Relaxed structures: SrHfO3

In SrHfO3, every O atom was replaced by S or Se. Each began in the structure of SrHfO3, and the atoms and the lattice relaxed within its symmetry.

SrHfO3 (Pm-3m), unstable to distortion according to a learned potential, relaxed in LDA (ABINIT):
{"group": "Pm-3m", "cell": {"a": 4.048}, "sites": [["Hf", "1a", 0, 0, 0], ["O", "3d", 0, 0, 0.5], ["Sr", "1b", 0.5, 0.5, 0.5]]}

SrHfO3 (Pm-3m), unstable to distortion according to a learned potential, relaxed in PBE (CP2K):
{"group": "Pm-3m", "cell": {"a": 4.128}, "sites": [["Hf", "1a", 0, 0, 0], ["O", "3d", 0, 0, 0.5], ["Sr", "1b", 0.5, 0.5, 0.5]]}

SrHfS3 (Pm-3m), unstable to distortion according to a learned potential, relaxed in LDA (ABINIT):
{"group": "Pm-3m", "cell": {"a": 4.865}, "sites": [["Hf", "1a", 0, 0, 0], ["S", "3d", 0, 0, 0.5], ["Sr", "1b", 0.5, 0.5, 0.5]]}

SrHfS3 (Pm-3m), unstable to distortion according to a learned potential, relaxed in LAK (VASP):
{"group": "Pm-3m", "cell": {"a": 4.984}, "sites": [["Hf", "1a", 0, 0, 0], ["S", "3d", 0, 0, 0.5], ["Sr", "1b", 0.5, 0.5, 0.5]]}

SrHfS3 (Pm-3m), unstable to distortion according to a learned potential, relaxed in PBE (CP2K):
{"group": "Pm-3m", "cell": {"a": 4.969}, "sites": [["Hf", "1a", 0, 0, 0], ["S", "3d", 0, 0, 0.5], ["Sr", "1b", 0.5, 0.5, 0.5]]}

SrHfSe3 (Pm-3m), unstable to distortion according to a learned potential, relaxed in LDA (ABINIT):
{"group": "Pm-3m", "cell": {"a": 5.084}, "sites": [["Hf", "1a", 0, 0, 0], ["Se", "3d", 0, 0, 0.5], ["Sr", "1b", 0.5, 0.5, 0.5]]}

SrHfSe3 (Pm-3m), unstable to distortion according to a learned potential, relaxed in LAK (VASP):
{"group": "Pm-3m", "cell": {"a": 5.234}, "sites": [["Hf", "1a", 0, 0, 0], ["Se", "3d", 0, 0, 0.5], ["Sr", "1b", 0.5, 0.5, 0.5]]}

SrHfSe3 (Pm-3m), unstable to distortion according to a learned potential, relaxed in PBE (CP2K):
{"group": "Pm-3m", "cell": {"a": 5.219}, "sites": [["Hf", "1a", 0, 0, 0], ["Se", "3d", 0, 0, 0.5], ["Sr", "1b", 0.5, 0.5, 0.5]]}
